Relaxed structures: ZnSnO3

In ZnSnO3, one Zn atom in 6 was replaced by Ga, Sb or Bi. All runs used one cell of 30 atoms, in which the atoms and the lattice relaxed.

Ga substituting for Zn in ZnSnO3 (C2/m), 1 in 6, relaxed in PBE:
30
Lattice="-5.6432 -4.9117 0.9965 5.6432 -4.9117 -0.9965 -2.2208 0 8.1974" pbc="T T T"
O 2.024 -6.546 0.287
O 2.108 -3.274 0.299
Sn 3.308 -4.929 0.836
O -3.62 -4.915 1.283
Sn -2.335 -6.532 1.833
Sn -2.376 -3.274 1.809
O -0.986 -8.186 2.326
O -1.117 -4.886 2.329
O -1.117 -1.663 2.329
O 2.526 -4.908 2.783
Zn 0.536 -4.888 3.278
Zn 0.536 -1.661 3.278
Ga 0.549 -8.186 3.365
O -3.117 -6.552 3.78
O -3.228 -3.274 3.775
O 0.851 -6.599 4.37
O 0.903 -3.274 4.419
Zn -2.697 -4.931 4.85
Zn -2.697 -1.618 4.85
Zn -2.758 -8.186 4.913
O -4.792 -4.861 5.367
O -1.13 -8.186 5.89
O -1.131 -4.901 5.922
O -1.131 -1.648 5.922
Sn 0.106 -6.545 6.381
Sn 0.151 -3.274 6.369
O 1.391 -4.93 6.918
Sn -5.538 -4.915 7.378
O -4.252 -6.53 7.915
O -4.278 -3.274 7.908

Sb substituting for Zn in ZnSnO3 (C2/m), 1 in 6, relaxed in PBE:
30
Lattice="-5.9748 -4.9072 0.9589 5.9748 -4.9072 -0.9589 -2.3501 0 7.8966" pbc="T T T"
O 2.179 -3.271 0.315
O 2.26 -6.623 0.365
Sn 3.426 -4.931 0.849
O -3.715 -4.828 1.324
Sn -2.549 -6.519 1.808
Sn -2.274 -3.271 1.76
O -1.104 -4.973 2.154
O -1.104 -1.57 2.154
O -1.407 -8.179 2.498
Sb 0.725 -8.179 2.643
O 2.614 -4.938 2.775
Zn 0.579 -4.895 3.093
Zn 0.579 -1.648 3.093
O -3.361 -6.512 3.734
O -2.964 -3.271 3.783
O 0.879 -6.683 4.088
O 0.912 -3.271 4.201
Zn -2.926 -8.179 4.78
Zn -2.859 -4.953 4.834
Zn -2.859 -1.59 4.834
O -5.096 -4.767 5.047
O -1.183 -4.947 5.741
O -1.183 -1.596 5.741
O -1.251 -8.179 5.766
Sn 0.07 -6.577 6.126
Sn 0.085 -3.271 6.11
O 1.358 -4.934 6.632
Sn -5.905 -4.873 7.085
O -4.562 -3.271 7.527
O -4.617 -6.517 7.591

Bi substituting for Zn in ZnSnO3 (C2/m), 1 in 6, relaxed in PBE:
30
Lattice="-5.9525 -4.9132 0.8379 5.9525 -4.9132 -0.8379 -2.1944 0 7.7381" pbc="T T T"
O 2.127 -3.275 0.415
O 2.284 -6.671 0.478
Sn 3.45 -4.934 0.887
O -3.669 -4.793 1.316
Sn -2.092 -3.275 1.649
Sn -2.503 -6.53 1.725
O -0.984 -5.014 1.997
O -0.984 -1.537 1.997
O -1.337 -8.189 2.21
Bi 0.888 -8.189 2.41
O 2.723 -4.93 2.823
Zn 0.644 -4.898 3.055
Zn 0.644 -1.653 3.055
O -3.23 -6.534 3.661
O -2.754 -3.275 3.679
O 0.976 -6.639 4.052
O 0.927 -3.275 4.156
Zn -2.864 -8.189 4.731
Zn -2.821 -4.949 4.792
Zn -2.821 -1.602 4.792
O -4.976 -4.826 4.89
O -1.18 -8.189 5.723
O -1.146 -4.969 5.719
O -1.146 -1.582 5.719
Sn 0.152 -6.588 6.04
Sn 0.095 -3.275 6.06
O 1.425 -4.94 6.523
Sn -5.8 -4.876 6.878
O -4.417 -3.275 7.279
O -4.527 -6.524 7.361
